Relaxed structures: CdZn4S2Se3

In CdZn4S2Se3, every Zn atom was replaced by Be, Mg or Hg. Each began in the structure of CdZn4S2Se3, and the atoms and the lattice relaxed within its symmetry.

CdZn4S2Se3 (Imm2), relaxed in r2SCAN (our DFT code):
{"group": "Imm2", "cell": {"a": 3.974, "b": 3.991, "c": 28.411}, "sites": [["Cd", "2a", 0, 0, 0.4959], ["S", "2b", 0, 0.5, 0.2511], ["S", "2b", 0, 0.5, 0.4409], ["Se", "2b", 0, 0.5, 0.0561], ["Se", "2b", 0, 0.5, 0.656], ["Se", "2b", 0, 0.5, 0.8462], ["Zn", "2a", 0, 0, 0.1058], ["Zn", "2a", 0, 0, 0.296], ["Zn", "2a", 0, 0, 0.706], ["Zn", "2a", 0, 0, 0.896]]}

CdZn4S2Se3 (Imm2), relaxed in r2SCAN+rVV10 (our DFT code):
{"group": "Imm2", "cell": {"a": 3.956, "b": 3.973, "c": 28.294}, "sites": [["Cd", "2a", 0, 0, 0.4958], ["S", "2b", 0, 0.5, 0.2511], ["S", "2b", 0, 0.5, 0.4408], ["Se", "2b", 0, 0.5, 0.0561], ["Se", "2b", 0, 0.5, 0.6561], ["Se", "2b", 0, 0.5, 0.8461], ["Zn", "2a", 0, 0, 0.1058], ["Zn", "2a", 0, 0, 0.296], ["Zn", "2a", 0, 0, 0.7061], ["Zn", "2a", 0, 0, 0.896]]}

CdZn4S2Se3 (Imm2), relaxed in r2SCAN0 (our DFT code):
{"group": "Imm2", "cell": {"a": 3.971, "b": 3.987, "c": 28.388}, "sites": [["Cd", "2a", 0, 0, 0.496], ["S", "2b", 0, 0.5, 0.2511], ["S", "2b", 0, 0.5, 0.4413], ["Se", "2b", 0, 0.5, 0.0557], ["Se", "2b", 0, 0.5, 0.6558], ["Se", "2b", 0, 0.5, 0.8463], ["Zn", "2a", 0, 0, 0.1055], ["Zn", "2a", 0, 0, 0.2962], ["Zn", "2a", 0, 0, 0.7058], ["Zn", "2a", 0, 0, 0.8962]]}

CdZn4S2Se3 (Imm2), relaxed in LDA (CP2K):
{"group": "Imm2", "cell": {"a": 3.918, "b": 3.936, "c": 28.001}, "sites": [["Cd", "2b", 0, 0.5, 0.496], ["S", "2a", 0, 0, 0.2511], ["S", "2a", 0, 0, 0.4407], ["Se", "2a", 0, 0, 0.0561], ["Se", "2a", 0, 0, 0.6561], ["Se", "2a", 0, 0, 0.8461], ["Zn", "2b", 0, 0.5, 0.1058], ["Zn", "2b", 0, 0.5, 0.2959], ["Zn", "2b", 0, 0.5, 0.7062], ["Zn", "2b", 0, 0.5, 0.8961]]}

CdBe4S2Se3 (Imm2), relaxed in PBEsol (our DFT code):
{"group": "Imm2", "cell": {"a": 3.625, "b": 3.65, "c": 26.626}, "sites": [["Be", "2a", 0, 0, 0.1116], ["Be", "2a", 0, 0, 0.2939], ["Be", "2a", 0, 0, 0.7081], ["Be", "2a", 0, 0, 0.8903], ["Cd", "2a", 0, 0, 0.4958], ["S", "2b", 0, 0.5, 0.2511], ["S", "2b", 0, 0.5, 0.4321], ["Se", "2b", 0, 0.5, 0.065], ["Se", "2b", 0, 0.5, 0.66], ["Se", "2b", 0, 0.5, 0.8421]]}

CdBe4S2Se3 (Imm2), relaxed in r2SCAN+rVV10 (our DFT code):
{"group": "Imm2", "cell": {"a": 3.637, "b": 3.662, "c": 26.768}, "sites": [["Be", "2b", 0, 0.5, 0.1117], ["Be", "2b", 0, 0.5, 0.294], ["Be", "2b", 0, 0.5, 0.708], ["Be", "2b", 0, 0.5, 0.8902], ["Cd", "2b", 0, 0.5, 0.4959], ["S", "2a", 0, 0, 0.2511], ["S", "2a", 0, 0, 0.4321], ["Se", "2a", 0, 0, 0.065], ["Se", "2a", 0, 0, 0.66], ["Se", "2a", 0, 0, 0.8421]]}

CdBe4S2Se3 (Imm2), relaxed in r2SCAN0 (our DFT code):
{"group": "Imm2", "cell": {"a": 3.638, "b": 3.663, "c": 26.738}, "sites": [["Be", "2a", 0, 0, 0.1117], ["Be", "2a", 0, 0, 0.294], ["Be", "2a", 0, 0, 0.7079], ["Be", "2a", 0, 0, 0.8902], ["Cd", "2a", 0, 0, 0.496], ["S", "2b", 0, 0.5, 0.251], ["S", "2b", 0, 0.5, 0.4323], ["Se", "2b", 0, 0.5, 0.0649], ["Se", "2b", 0, 0.5, 0.6599], ["Se", "2b", 0, 0.5, 0.8421]]}

CdBe4S2Se3 (Imm2), relaxed in HSE06 (our DFT code):
{"group": "Imm2", "cell": {"a": 3.642, "b": 3.667, "c": 26.771}, "sites": [["Be", "2a", 0, 0, 0.1119], ["Be", "2a", 0, 0, 0.2939], ["Be", "2a", 0, 0, 0.7081], ["Be", "2a", 0, 0, 0.89], ["Cd", "2a", 0, 0, 0.4959], ["S", "2b", 0, 0.5, 0.2511], ["S", "2b", 0, 0.5, 0.4319], ["Se", "2b", 0, 0.5, 0.0652], ["Se", "2b", 0, 0.5, 0.6601], ["Se", "2b", 0, 0.5, 0.842]]}

CdMg4S2Se3 (Imm2), relaxed in PBEsol (our DFT code):
{"group": "Imm2", "cell": {"a": 4.148, "b": 4.151, "c": 29.107}, "sites": [["Cd", "2a", 0, 0, 0.4956], ["Mg", "2a", 0, 0, 0.1019], ["Mg", "2a", 0, 0, 0.2973], ["Mg", "2a", 0, 0, 0.7052], ["Mg", "2a", 0, 0, 0.9002], ["S", "2b", 0, 0.5, 0.2512], ["S", "2b", 0, 0.5, 0.4458], ["Se", "2b", 0, 0.5, 0.0505], ["Se", "2b", 0, 0.5, 0.6536], ["Se", "2b", 0, 0.5, 0.8487]]}

CdMg4S2Se3 (Imm2), relaxed in r2SCAN+rVV10 (our DFT code):
{"group": "Imm2", "cell": {"a": 4.142, "b": 4.149, "c": 29.145}, "sites": [["Cd", "2b", 0, 0.5, 0.4957], ["Mg", "2b", 0, 0.5, 0.1023], ["Mg", "2b", 0, 0.5, 0.2973], ["Mg", "2b", 0, 0.5, 0.7052], ["Mg", "2b", 0, 0.5, 0.8997], ["S", "2a", 0, 0, 0.2512], ["S", "2a", 0, 0, 0.4452], ["Se", "2a", 0, 0, 0.0512], ["Se", "2a", 0, 0, 0.6538], ["Se", "2a", 0, 0, 0.8485]]}

CdMg4S2Se3 (Imm2), relaxed in r2SCAN0 (our DFT code):
{"group": "Imm2", "cell": {"a": 4.141, "b": 4.148, "c": 29.181}, "sites": [["Cd", "2b", 0, 0.5, 0.4958], ["Mg", "2b", 0, 0.5, 0.1024], ["Mg", "2b", 0, 0.5, 0.2972], ["Mg", "2b", 0, 0.5, 0.7052], ["Mg", "2b", 0, 0.5, 0.8996], ["S", "2a", 0, 0, 0.2512], ["S", "2a", 0, 0, 0.4452], ["Se", "2a", 0, 0, 0.0512], ["Se", "2a", 0, 0, 0.6538], ["Se", "2a", 0, 0, 0.8484]]}

CdMg4S2Se3 (Imm2), relaxed in HSE06 (our DFT code):
{"group": "Imm2", "cell": {"a": 4.159, "b": 4.166, "c": 29.284}, "sites": [["Cd", "2b", 0, 0.5, 0.4958], ["Mg", "2b", 0, 0.5, 0.1024], ["Mg", "2b", 0, 0.5, 0.2971], ["Mg", "2b", 0, 0.5, 0.7053], ["Mg", "2b", 0, 0.5, 0.8996], ["S", "2a", 0, 0, 0.2512], ["S", "2a", 0, 0, 0.4451], ["Se", "2a", 0, 0, 0.0512], ["Se", "2a", 0, 0, 0.6539], ["Se", "2a", 0, 0, 0.8484]]}

CdHg4S2Se3 (Imm2), relaxed in r2SCAN (our DFT code):
{"group": "Imm2", "cell": {"a": 4.297, "b": 4.3, "c": 30.27}, "sites": [["Cd", "2a", 0, 0, 0.504], ["Hg", "2a", 0, 0, 0.0975], ["Hg", "2a", 0, 0, 0.2962], ["Hg", "2a", 0, 0, 0.7017], ["Hg", "2a", 0, 0, 0.9006], ["S", "2b", 0, 0.5, 0.05], ["S", "2b", 0, 0.5, 0.249], ["Se", "2b", 0, 0.5, 0.4529], ["Se", "2b", 0, 0.5, 0.6496], ["Se", "2b", 0, 0.5, 0.8484]]}

CdHg4S2Se3 (Imm2), relaxed in PBEsol (our DFT code):
{"group": "Imm2", "cell": {"a": 4.262, "b": 4.264, "c": 30.012}, "sites": [["Cd", "2b", 0, 0.5, 0.5041], ["Hg", "2b", 0, 0.5, 0.0974], ["Hg", "2b", 0, 0.5, 0.2961], ["Hg", "2b", 0, 0.5, 0.7018], ["Hg", "2b", 0, 0.5, 0.9006], ["S", "2a", 0, 0, 0.0501], ["S", "2a", 0, 0, 0.249], ["Se", "2a", 0, 0, 0.4529], ["Se", "2a", 0, 0, 0.6496], ["Se", "2a", 0, 0, 0.8484]]}

CdHg4S2Se3 (Imm2), relaxed in r2SCAN+rVV10 (our DFT code):
{"group": "Imm2", "cell": {"a": 4.274, "b": 4.277, "c": 30.076}, "sites": [["Cd", "2a", 0, 0, 0.5041], ["Hg", "2a", 0, 0, 0.0975], ["Hg", "2a", 0, 0, 0.2961], ["Hg", "2a", 0, 0, 0.7018], ["Hg", "2a", 0, 0, 0.9006], ["S", "2b", 0, 0.5, 0.0501], ["S", "2b", 0, 0.5, 0.249], ["Se", "2b", 0, 0.5, 0.4529], ["Se", "2b", 0, 0.5, 0.6496], ["Se", "2b", 0, 0.5, 0.8484]]}

CdHg4S2Se3 (Imm2), relaxed in r2SCAN0 (our DFT code):
{"group": "Imm2", "cell": {"a": 4.264, "b": 4.266, "c": 30.133}, "sites": [["Cd", "2b", 0, 0.5, 0.4961], ["Hg", "2b", 0, 0.5, 0.0996], ["Hg", "2b", 0, 0.5, 0.2982], ["Hg", "2b", 0, 0.5, 0.7036], ["Hg", "2b", 0, 0.5, 0.9022], ["S", "2a", 0, 0, 0.251], ["S", "2a", 0, 0, 0.4497], ["Se", "2a", 0, 0, 0.0475], ["Se", "2a", 0, 0, 0.6517], ["Se", "2a", 0, 0, 0.8503]]}

CdHg4S2Se3 (Imm2), relaxed in HSE06 (our DFT code):
{"group": "Imm2", "cell": {"a": 4.292, "b": 4.293, "c": 30.307}, "sites": [["Cd", "2b", 0, 0.5, 0.4961], ["Hg", "2b", 0, 0.5, 0.0995], ["Hg", "2b", 0, 0.5, 0.2983], ["Hg", "2b", 0, 0.5, 0.7036], ["Hg", "2b", 0, 0.5, 0.9022], ["S", "2a", 0, 0, 0.2511], ["S", "2a", 0, 0, 0.4497], ["Se", "2a", 0, 0, 0.0475], ["Se", "2a", 0, 0, 0.6517], ["Se", "2a", 0, 0, 0.8503]]}

CdHg4S2Se3 (Imm2), relaxed in LDA (CP2K):
{"group": "Imm2", "cell": {"a": 4.231, "b": 4.231, "c": 29.773}, "sites": [["Cd", "2b", 0, 0.5, 0.5039], ["Hg", "2b", 0, 0.5, 0.0976], ["Hg", "2b", 0, 0.5, 0.2961], ["Hg", "2b", 0, 0.5, 0.7018], ["Hg", "2b", 0, 0.5, 0.9005], ["S", "2a", 0, 0, 0.0504], ["S", "2a", 0, 0, 0.249], ["Se", "2a", 0, 0, 0.4527], ["Se", "2a", 0, 0, 0.6497], ["Se", "2a", 0, 0, 0.8483]]}
